Relaxed structures: ScPb2TaO6

In ScPb2TaO6, every Pb atom was replaced by Mg, Ge, Sn or Ba. Each began in the structure of ScPb2TaO6, and the atoms and the lattice relaxed within its symmetry.

ScBa2TaO6 (P4/mmm), relaxed in PBEsol (VASP):
{"group": "P4/mmm", "cell": {"a": 5.832, "c": 4.094}, "sites": [["Ba", "2e", 0, 0.5, 0.5], ["O", "1b", 0, 0, 0.5], ["O", "1d", 0.5, 0.5, 0.5], ["O", "4j", 0.2395, 0.2395, 0], ["Sc", "1c", 0.5, 0.5, 0], ["Ta", "1a", 0, 0, 0]]}

ScBa2TaO6 (Pmmm), held on the lattice of ScPb2TaO6, relaxed in PBEsol (VASP):
{"group": "Pmmm", "cell": {"a": 4.032, "b": 5.769, "c": 5.844}, "sites": [["Ba", "1b", 0.5, 0, 0], ["Ba", "1h", 0.5, 0.5, 0.5], ["O", "1d", 0.5, 0, 0.5], ["O", "1f", 0.5, 0.5, 0], ["O", "4u", 0, 0.2595, 0.2395], ["Sc", "1c", 0, 0, 0.5], ["Ta", "1e", 0, 0.5, 0]]}
